Relaxed structures: Sn2GeS2Se4

One point defect at a time was put into Sn2GeS2Se4: H interstitial; F interstitial. The perfect cell has 36 atoms. Its lattice was held, and the atoms relaxed.

Sn2GeS2Se4 (P3m1), relaxed in r2SCAN+D3(BJ) (our DFT code):
{"group": "P3m1", "cell": {"a": 3.696, "c": 18.279}, "sites": [["Ge", "1a", 0, 0, 0.6604], ["S", "1b", "1/3", "2/3", 0.2558], ["S", "1b", "1/3", "2/3", 0.5883], ["Se", "1b", "1/3", "2/3", 0.9107], ["Se", "1c", "2/3", "1/3", 0.0871], ["Se", "1c", "2/3", "1/3", 0.4234], ["Se", "1c", "2/3", "1/3", 0.7395], ["Sn", "1a", 0, 0, 0.3357], ["Sn", "1a", 0, 0, 0.9991]]}

Sn2GeS2Se4 (P3m1), relaxed in rVV10 (our DFT code):
{"group": "P3m1", "cell": {"a": 3.801, "c": 17.799}, "sites": [["Ge", "1a", 0, 0, 0.6594], ["S", "1b", "1/3", "2/3", 0.2541], ["S", "1b", "1/3", "2/3", 0.5836], ["Se", "1b", "1/3", "2/3", 0.9054], ["Se", "1c", "2/3", "1/3", 0.0902], ["Se", "1c", "2/3", "1/3", 0.4292], ["Se", "1c", "2/3", "1/3", 0.7425], ["Sn", "1a", 0, 0, 0.3375], ["Sn", "1a", 0, 0, 0.9981]]}

Sn2GeS2Se4 (P3m1), relaxed in LDA (CP2K):
{"group": "P3m1", "cell": {"a": 3.68, "c": 17.248}, "sites": [["Ge", "1a", 0, 0, 0.3428], ["S", "1b", "1/3", "2/3", 0.4192], ["S", "1b", "1/3", "2/3", 0.7455], ["Se", "1b", "1/3", "2/3", 0.0939], ["Se", "1c", "2/3", "1/3", 0.2595], ["Se", "1c", "2/3", "1/3", 0.5689], ["Se", "1c", "2/3", "1/3", 0.9084], ["Sn", "1a", 0, 0, 0.0009], ["Sn", "1a", 0, 0, 0.661]]}

A neutral H interstitial in Sn2GeS2Se4 (P3m1), 36-atom cell, relaxed in r2SCAN+D3(BJ) (our DFT code):
37
Lattice="7.3929 0 0 -3.6964 6.4024 0 0 0 18.2787" pbc="T T T"
Se -0.036 2.149 1.562
Se 3.662 2.153 1.563
Se -1.904 5.366 1.554
Se 1.816 5.358 1.562
Se -0.275 4.428 4.512
Se 5.407 1.147 4.701
Se 1.766 1.188 4.71
Se 3.552 4.281 4.71
Ge 1.443 3.437 5.846
Ge 7.274 0.07 6.116
Ge 3.58 0.051 6.161
Ge 5.443 3.278 6.161
S -0.031 2.262 7.411
S 1.723 5.3 7.411
S -1.912 5.374 7.466
S 4.007 1.957 7.761
H 2.837 2.632 7.755
Se 1.903 1.033 10.567
Se 5.64 1.012 10.582
Se 0.05 4.239 10.56
Se 3.753 4.238 10.567
Sn -1.787 3.165 12.164
Sn 1.902 3.17 12.165
Sn -3.634 6.366 12.197
Sn 0.062 6.367 12.164
S 0.058 2.113 13.635
S 3.755 2.1 13.617
S -1.789 5.301 13.629
S 1.895 5.296 13.635
Se 1.823 1.085 16.614
Se 5.511 1.085 16.612
Se -0.03 4.284 16.624
Se 3.667 4.279 16.614
Sn 3.662 0.02 18.228
Sn 7.354 0.021 18.209
Sn 1.816 3.218 18.229
Sn 5.509 3.219 18.228

A neutral H interstitial in Sn2GeS2Se4 (P3m1), 36-atom cell, relaxed in rVV10 (our DFT code):
37
Lattice="7.6018 0 0 -3.8009 6.5834 0 0 0 17.7992" pbc="T T T"
Se -0.037 2.197 1.601
Se 3.769 2.212 1.604
Se -1.986 5.534 1.589
Se 1.878 5.515 1.601
Se -0.284 4.555 4.299
Se 5.563 1.18 4.511
Se 1.825 1.254 4.516
Se 3.629 4.377 4.516
Ge 1.456 3.55 5.678
Ge 7.484 0.068 5.934
Ge 3.676 0.056 6.011
Ge 5.593 3.376 6.012
S -0.005 2.348 7.276
S 1.768 5.419 7.275
S -1.966 5.525 7.343
H 2.935 2.698 7.591
S 4.112 2.017 7.658
Se 5.838 1.017 10.241
Se 1.947 1.055 10.218
Se 0.043 4.363 10.2
Se 3.86 4.369 10.218
Sn -1.835 3.252 11.832
Sn 1.955 3.259 11.829
Sn 0.066 6.545 11.832
Sn -3.73 6.542 11.91
S 0.06 2.187 13.341
S 3.865 2.156 13.303
S -1.833 5.446 13.337
S 1.936 5.436 13.341
Se 1.885 1.119 16.107
Se 5.658 1.121 16.099
Se -0.033 4.406 16.132
Se 3.773 4.39 16.107
Sn 7.554 0.026 17.704
Sn 3.765 0.021 17.761
Sn 1.868 3.309 17.761
Sn 5.664 3.31 17.761

A neutral H interstitial in Sn2GeS2Se4 (P3m1), 36-atom cell, relaxed in LDA (CP2K):
37
Lattice="7.3602 0 0 -3.6801 6.3741 0 0 0 17.2476" pbc="T T T"
Se -0.031 2.13 1.544
Se 3.649 2.143 1.546
Se 1.821 5.337 1.544
Se -1.914 5.355 1.533
Se -0.269 4.405 4.198
Se 5.393 1.136 4.373
Se 1.768 1.177 4.391
Se 3.546 4.257 4.391
Ge 1.446 3.415 5.53
Ge 3.576 0.049 5.836
Ge 7.248 0.066 5.784
Ge 5.426 3.253 5.835
S -0.042 2.239 7.082
S -1.891 5.343 7.139
S 1.721 5.291 7.082
H 2.793 2.634 7.249
S 3.97 1.957 7.421
Se 1.879 1.029 9.893
Se 5.639 0.993 9.913
Se 0.04 4.225 9.878
Se 3.728 4.231 9.893
Sn -1.783 3.152 11.463
Sn 1.886 3.159 11.468
Sn -3.618 6.337 11.534
Sn 0.058 6.341 11.463
S 0.05 2.116 12.948
S 3.734 2.092 12.913
S -1.779 5.275 12.939
S 1.872 5.271 12.948
Se 1.826 1.083 15.585
Se 5.481 1.085 15.584
Se -0.027 4.266 15.609
Se 3.656 4.252 15.585
Sn 7.32 0.024 17.147
Sn 3.648 0.02 17.197
Sn 1.813 3.204 17.194
Sn 5.488 3.206 17.197

A neutral F interstitial in Sn2GeS2Se4 (P3m1), 36-atom cell, relaxed in r2SCAN+D3(BJ) (our DFT code):
37
Lattice="7.3929 0 0 -3.6964 6.4024 0 0 0 18.2787" pbc="T T T"
Se -0.147 2.22 1.579
Se 3.566 2.245 1.6
Se 1.749 5.441 1.576
Se -1.99 5.475 1.573
Se -0.089 4.14 4.373
Se 5.008 4.031 4.61
Se 1.832 1.135 4.708
Se 5.286 0.572 4.851
F 2.574 3.862 5.064
Ge -3.256 6.2 6.171
Ge 0.254 5.568 6.275
Ge 5.41 2.394 6.351
Ge 1.986 2.8 6.45
S -0.11 1.995 7.557
S -1.498 5.576 7.616
S 1.802 4.771 7.667
S 3.771 2.249 7.803
Se 1.753 1.198 10.642
Se 5.459 1.165 10.649
Se -0.103 4.369 10.65
Se 3.623 4.408 10.655
Sn 3.602 0.112 12.238
Sn 1.756 3.325 12.244
Sn 7.303 0.12 12.265
Sn 5.454 3.318 12.254
S 3.601 2.25 13.693
S -0.095 2.251 13.713
S 1.748 5.449 13.707
S -1.935 5.462 13.712
Se 1.731 1.183 16.641
Se 5.405 1.183 16.632
Se 3.572 4.36 16.635
Se -0.126 4.38 16.662
Sn 7.259 0.105 18.208
Sn 3.579 0.117 18.258
Sn 1.721 3.304 18.26
Sn 5.412 3.311 18.26

A neutral F interstitial in Sn2GeS2Se4 (P3m1), 36-atom cell, relaxed in rVV10 (our DFT code):
37
Lattice="7.6018 0 0 -3.8009 6.5834 0 0 0 17.7992" pbc="T T T"
Se -0.169 2.265 1.589
Se 3.665 2.337 1.625
Se 1.825 5.609 1.588
Se -2.07 5.672 1.589
Se -0.028 4.2 4.204
Se 5.227 4.094 4.406
Se 1.916 1.225 4.47
Se 5.284 0.593 4.698
F 2.751 3.98 4.9
Ge -3.364 6.38 5.922
Ge 5.559 2.443 6.248
Ge 0.264 5.653 6.181
Ge 2.091 2.878 6.31
S -0.127 1.999 7.422
S -1.573 5.763 7.453
S 1.867 4.86 7.562
S 3.873 2.299 7.72
Se 1.785 1.241 10.299
Se 5.617 1.184 10.318
Se -0.133 4.483 10.306
Se 3.737 4.567 10.327
Sn 3.694 0.115 11.913
Sn 1.8 3.429 11.917
Sn 7.505 0.129 11.986
Sn 5.601 3.413 11.954
S -0.102 2.322 13.439
S 3.689 2.316 13.394
S -1.986 5.628 13.438
S 1.777 5.595 13.421
Se 1.795 1.234 16.113
Se 5.541 1.231 16.096
Se 3.673 4.477 16.099
Se -0.133 4.517 16.154
Sn 7.458 0.115 17.663
Sn 3.686 0.139 17.778
Sn 1.764 3.405 17.775
Sn 5.562 3.418 17.77
